Crystal record: RuPt2Pd (P4/mmm)

This crystal was modelled from RuIr2Pd (P4/mmm) by replacing Ir by Pt.

How was it computed?
Our DFT code relaxed the cell in r2SCAN, with our DFT code's soft PAW datasets, plane waves to 500 eV, Gaussian smearing of 0.1 eV. A copy was also relaxed with the hybrid HSE06 (our DFT code).

Computing times, on virtual CPUs of a shared AMD EPYC server
Method | k-points | One run
r2SCAN (our DFT code) | 14×14×5 | 31 s on 1 CPU
rMS-RPBEl (VASP) | 14×14×5 | not given
MS2 (GPAW) | 14×14×5 | not given
HSE06 (our DFT code) | 11×11×4 | 29 s on 4 CPUs
One run is the wall time to compute the 4-atom cell from scratch, at fixed geometry with those k-points, plus any analysis of its bands, orbitals and charges, which differs between methods.

The plasma energy is the unscreened one, from the bands' slopes on the Fermi surface, which was sampled on a fine grid of its own, and not on the k-mesh. It is not the plasmon's energy, which is shifted by transitions between bands. Among metals that have been measured, Drude fits to optical data mostly come within 10% of such values for simple and noble metals. They are up to about 40% lower for transition metals and their compounds, and lower still for strongly correlated ones. The mean over directions is a root mean square. Spin-orbit coupling can matter with Pt: in tests on metals with 5d elements, it lowered the plasma energy by 5% typically and 17% at most. The resistivity is only the part that phonons cause in a perfect, ordered crystal, by the Boltzmann equation with harmonic phonons and no thermal expansion. In tests, half of 74 compounds measured 1.1 to 2 times r2SCAN's value, or 1.2 to 2.1 times PBEsol's, in part from their defects. A quarter measured more, carbides often several times as much, and a few about a third less than was computed. Spin-orbit coupling is left out, and can matter with Pt: in tests with Ta, W, Re, Ir and Pt, leaving it out put the resistivity 4 to 36% low. The mean over directions is the inverse of the mean conductivity, and is near a polycrystal's value. HSE06 tends to make a metal's bands too wide and its moments too large, so a GGA is often nearer to measurement.

Where are the atoms?
The crystal is tetragonal (P4/mmm). Its primitive cell in POSCAR format:
RuPt2Pd
1.0
2.7468 0 0
0 2.7468 0
0 0 7.8036
Ru Pd Pt
1 1 2
Direct
0 0 0
0 0 0.5
0.5 0.5 0.2382
0.5 0.5 0.7618

What does the calculation predict?
Property | Method and value
Formation energy (eV/atom) | r2SCAN gives −0.032, HSE06 gives −0.031
Volume per atom (Å³) | r2SCAN gives 14.72, HSE06 gives 14.55
Resistivity from phonons at 300 K (mean over directions), in μΩ cm | r2SCAN gives 10.6
Drude plasma energy (mean over directions), in eV | r2SCAN gives 6.69

It has no band gap in r2SCAN, and the states at the Fermi level are mainly Ru d and Pt d. It has none in HSE06 either.

What is known of its stability?
At 0 K, r2SCAN finds no imaginary vibration in a supercell of 200 atoms.